Relaxed structures: HfTiRuNi

In HfTiRuNi, every Ti atom was replaced by V, Zr or Nb. Each began in the structure of HfTiRuNi, and the atoms and the lattice relaxed within its symmetry.

HfTiRuNi (P4mm), relaxed in PBEsol (VASP):
{"group": "P4mm", "cell": {"a": 3.103, "c": 6.149}, "sites": [["Hf", "1a", 0, 0, 0.9975], ["Ni", "1b", 0.5, 0.5, 0.2587], ["Ru", "1b", 0.5, 0.5, 0.7271], ["Ti", "1a", 0, 0, 0.4883]]}

HfVRuNi (P4mm), held on the lattice of HfTiRuNi, spin-polarized, relaxed in PBEsol (VASP):
{"group": "P4mm", "cell": {"a": 3.103, "c": 6.149}, "sites": [["Hf", "1a", 0, 0, 0.9988], ["Ni", "1b", 0.5, 0.5, 0.2709], ["Ru", "1b", 0.5, 0.5, 0.7146], ["V", "1a", 0, 0, 0.4874]]}
